Relaxed structures: PrAlO3

In PrAlO3, every Pr atom was replaced by Y, Lu or Bi. Each began in the structure of PrAlO3, and the atoms and the lattice relaxed within its symmetry.

PrAlO3 (R-3c), spin-polarized, relaxed in PBEsol+U (our DFT code):
{"group": "R-3c", "cell": {"a": 5.342, "c": 12.92}, "sites": [["Al", "6b", 0, 0, 0], ["O", "18e", 0, 0.4549, 0.25], ["Pr", "6a", 0, 0, 0.25]]}

YAlO3 (R-3c), relaxed in PBEsol+U (our DFT code):
{"group": "R-3c", "cell": {"a": 5.256, "c": 12.598}, "sites": [["Al", "6b", 0, 0, 0], ["O", "18e", 0, 0.4242, 0.25], ["Y", "6a", 0, 0, 0.25]]}

YAlO3 (R-3c), relaxed in rMS-RPBEl (VASP):
{"group": "R-3c", "cell": {"a": 5.303, "c": 12.77}, "sites": [["Al", "6b", 0, 0, 0], ["O", "18e", 0, 0.4236, 0.25], ["Y", "6a", 0, 0, 0.25]]}

LuAlO3 (R-3c), unstable to distortion according to a learned potential, relaxed in PBEsol+U (our DFT code):
{"group": "R-3c", "cell": {"a": 5.226, "c": 12.499}, "sites": [["Al", "6b", 0, 0, 0], ["Lu", "6a", 0, 0, 0.25], ["O", "18e", 0, 0.4154, 0.25]]}

LuAlO3 (R-3c), unstable to distortion according to a learned potential, relaxed in rMS-RPBEl (VASP):
{"group": "R-3c", "cell": {"a": 5.266, "c": 12.646}, "sites": [["Al", "6b", 0, 0, 0], ["Lu", "6a", 0, 0, 0.25], ["O", "18e", 0, 0.4164, 0.25]]}

BiAlO3 (R-3c), unstable to distortion according to a learned potential, relaxed in PBEsol (VASP):
{"group": "R-3c", "cell": {"a": 5.361, "c": 12.925}, "sites": [["Al", "6b", 0, 0, 0], ["Bi", "6a", 0, 0, 0.25], ["O", "18e", 0, 0.4427, 0.25]]}

BiAlO3 (R-3c), unstable to distortion according to a learned potential, relaxed in PBEsol+U (our DFT code):
{"group": "R-3c", "cell": {"a": 5.36, "c": 12.926}, "sites": [["Al", "6b", 0, 0, 0], ["Bi", "6a", 0, 0, 0.25], ["O", "18e", 0, 0.4423, 0.25]]}

BiAlO3 (R-3c), unstable to distortion according to a learned potential, relaxed in rMS-RPBEl (VASP):
{"group": "R-3c", "cell": {"a": 5.405, "c": 13.051}, "sites": [["Al", "6b", 0, 0, 0], ["Bi", "6a", 0, 0, 0.25], ["O", "18e", 0, 0.4413, 0.25]]}

YAlO3 (R-3c), held on the lattice of PrAlO3, relaxed in PBEsol (VASP) (doubtful):
{"group": "R-3c", "cell": {"a": 5.307, "c": 12.88}, "sites": [["Al", "6b", 0, 0, 0], ["O", "18e", 0, 0.4223, 0.25], ["Y", "6a", 0, 0, 0.25]]}

YAlO3 (R-3c), held on the lattice of PrAlO3, relaxed in PBEsol+U (our DFT code):
{"group": "R-3c", "cell": {"a": 5.343, "c": 12.92}, "sites": [["Al", "6b", 0, 0, 0], ["O", "18e", 0, 0.4208, 0.25], ["Y", "6a", 0, 0, 0.25]]}

YAlO3 (R-3c), held on the lattice of PrAlO3, relaxed in r2SCAN (our DFT code):
{"group": "R-3c", "cell": {"a": 5.335, "c": 12.906}, "sites": [["Al", "6b", 0, 0, 0], ["O", "18e", 0, 0.4236, 0.25], ["Y", "6a", 0, 0, 0.25]]}

YAlO3 (R-3c), held on the lattice of PrAlO3, relaxed in rMS-RPBEl (VASP):
{"group": "R-3c", "cell": {"a": 5.36, "c": 13.031}, "sites": [["Al", "6b", 0, 0, 0], ["O", "18e", 0, 0.4213, 0.25], ["Y", "6a", 0, 0, 0.25]]}
